Monoclinic SrCa2V2O8 from first principles

SrCa2V2O8 was modelled from Ca3V2O8 (C2/m) by replacing 33.3% of the Ca by Sr in an ordered pattern.

We optimised the atoms and lattice with plane-wave HSE06 in VASP, keeping the symmetry. We then ran PBEsol+U (VASP; U = 3.1 eV on V d) on the result. For comparison we relaxed it with r2SCAN (VASP) and the machine-learned potential PET-OMat-S.

Computing times, on virtual CPUs of a shared Intel Xeon server
Method | k-points | One run
HSE06 (VASP) | 3×3×3 | 14 min on 16 CPUs
r2SCAN (VASP) | 5×5×4 | 5.6 min on 2 CPUs
PBEsol+U (VASP) | 5×5×4 | 4.7 min on 1 CPU
mBJ (VASP) | 5×5×4 | 24 min on 2 CPUs
CAM-B3LYP (VASP) | 3×3×2 | 4.9 min on 12 CPUs
HSE06+BSE (VASP) | 5×5×4 | 22 min on 16 CPUs
PET-OMat-S | n/a | under 1 s on 1 CPU
One run is the wall time to compute the 13-atom cell from scratch, at fixed geometry with those k-points, plus any analysis of its bands, orbitals and charges, which differs between methods. Semilocal runs correct the energies, forces and stresses of HSE06 (VASP) for a coarse k-mesh, and a single run's time leaves them out. The time of a method with +BSE in its name includes its semilocal bands and screening, but not the run whose gap it borrows.

A machine-learned potential finds that this structure, once disturbed, distorts and gains at least 20 meV per atom. The HSE06 k-mesh is coarse, which can put its gap about 0.05 eV off.

The crystal is monoclinic, C2/m (No. 12), with a = 9.913 Å, b = 5.527 Å, c = 7.003 Å, β = 114.6°. Its sites are O 4i (0.262, 0, 0.315), 4i (0.683, 0, 0.049), 8j (0.002, 0.245, 0.697); Sr 2a (0, 0, 0); Ca 4i (0.179, 0, 0.592); V 4i (0.394, 0, 0.216). Sr has 6 O at 2.52 to 2.62 Å; Ca has 8 O at 2.31 to 2.84 Å; V has 4 O at 1.69 to 1.72 Å.

Property | Method and value
Band gap (eV) | HSE06 gives 5.16, r2SCAN gives 3.88, PBEsol+U gives 3.74
Formation energy (eV/atom) | HSE06 gives −2.959, r2SCAN gives −3.122
Volume per atom (Å³) | HSE06 gives 13.42, r2SCAN gives 13.21, PET-OMat-S gives 14.00
Harmonic-mean electron mass (m_e) | HSE06 gives 1.854

In HSE06 the gap is indirect. CAM-B3LYP typically makes a semiconductor's gap 2.5 eV too wide. The hybrid CAM-B3LYP in the program VASP disagrees on the band gap, giving 8.33 eV. Excitons were added by the Bethe-Salpeter equation (HSE06+BSE, in VASP), on PBEsol bands moved rigidly to the gap of HSE06. In tests, such excitons' binding energies lay up to 35% above those of published calculations. The ions are held still. In a polar crystal their screening weakens the real binding, at times severalfold if it is well under 1 eV. The equation's k-mesh and limited bands can put its refractive index 5% off, or 10% near the absorption edge. HSE06's gap is often 1 to 3 eV too narrow in a wide-gap crystal, and about 1 eV in a thin film, which puts the excitons too low by as much, and an index up to 15% too high. In HSE06+BSE, the lowest direct exciton's binding energy is 1.82 eV, the lowest bright exciton's energy is 3.97 eV and the mean refractive index at 589 nm is 2.02. The binding energy counts from the smallest direct gap, and that exciton is dark or weak.

At 0 K, PET-OMat-S finds it unstable, with imaginary vibration at the zone centre (down to 70i cm⁻¹).